Relaxed structures: WAlO4

In WAlO4, every O atom was replaced by S or Se. Each began in the structure of WAlO4, and the atoms and the lattice relaxed within its symmetry.

WAlO4 (Cmmm), relaxed in BEEF-vdW (VASP):
{"group": "Cmmm", "cell": {"a": 6.398, "b": 6.712, "c": 2.86}, "sites": [["Al", "2a", 0, 0, 0], ["O", "4h", 0.1989, 0, 0.5], ["O", "4i", 0, 0.2856, 0], ["W", "2c", 0, 0.5, 0.5]]}

WAlO4 (Cmmm), relaxed in r2SCAN+rVV10 (VASP):
{"group": "Cmmm", "cell": {"a": 6.324, "b": 6.624, "c": 2.82}, "sites": [["Al", "2a", 0, 0, 0], ["O", "4h", 0.1988, 0, 0.5], ["O", "4i", 0, 0.2844, 0], ["W", "2c", 0, 0.5, 0.5]]}

WAlS4 (Cmmm), unstable to distortion according to a learned potential, relaxed in r2SCAN (VASP):
{"group": "Cmmm", "cell": {"a": 7.909, "b": 8.421, "c": 3.426}, "sites": [["Al", "2a", 0, 0, 0], ["S", "4h", 0.1965, 0, 0.5], ["S", "4i", 0, 0.3023, 0], ["W", "2c", 0, 0.5, 0.5]]}

WAlS4 (Cmmm), unstable to distortion according to a learned potential, relaxed in BEEF-vdW (VASP):
{"group": "Cmmm", "cell": {"a": 7.959, "b": 8.522, "c": 3.443}, "sites": [["Al", "2a", 0, 0, 0], ["S", "4h", 0.196, 0, 0.5], ["S", "4i", 0, 0.3034, 0], ["W", "2c", 0, 0.5, 0.5]]}

WAlS4 (Cmmm), unstable to distortion according to a learned potential, relaxed in r2SCAN+rVV10 (VASP):
{"group": "Cmmm", "cell": {"a": 7.889, "b": 8.358, "c": 3.415}, "sites": [["Al", "2a", 0, 0, 0], ["S", "4h", 0.1972, 0, 0.5], ["S", "4i", 0, 0.3008, 0], ["W", "2c", 0, 0.5, 0.5]]}

WAlSe4 (Cmmm), unstable to distortion according to a learned potential, relaxed in PBEsol (VASP):
{"group": "Cmmm", "cell": {"a": 8.318, "b": 8.799, "c": 3.586}, "sites": [["Al", "2a", 0, 0, 0], ["Se", "4h", 0.1991, 0, 0.5], ["Se", "4i", 0, 0.2995, 0], ["W", "2c", 0, 0.5, 0.5]]}

WAlSe4 (Cmmm), unstable to distortion according to a learned potential, relaxed in BEEF-vdW (VASP):
{"group": "Cmmm", "cell": {"a": 8.44, "b": 9.057, "c": 3.647}, "sites": [["Al", "2a", 0, 0, 0], ["Se", "4h", 0.1963, 0, 0.5], ["Se", "4i", 0, 0.3043, 0], ["W", "2c", 0, 0.5, 0.5]]}

WAlSe4 (Cmmm), unstable to distortion according to a learned potential, relaxed in r2SCAN+rVV10 (VASP):
{"group": "Cmmm", "cell": {"a": 8.318, "b": 8.826, "c": 3.609}, "sites": [["Al", "2a", 0, 0, 0], ["Se", "4h", 0.1975, 0, 0.5], ["Se", "4i", 0, 0.3015, 0], ["W", "2c", 0, 0.5, 0.5]]}
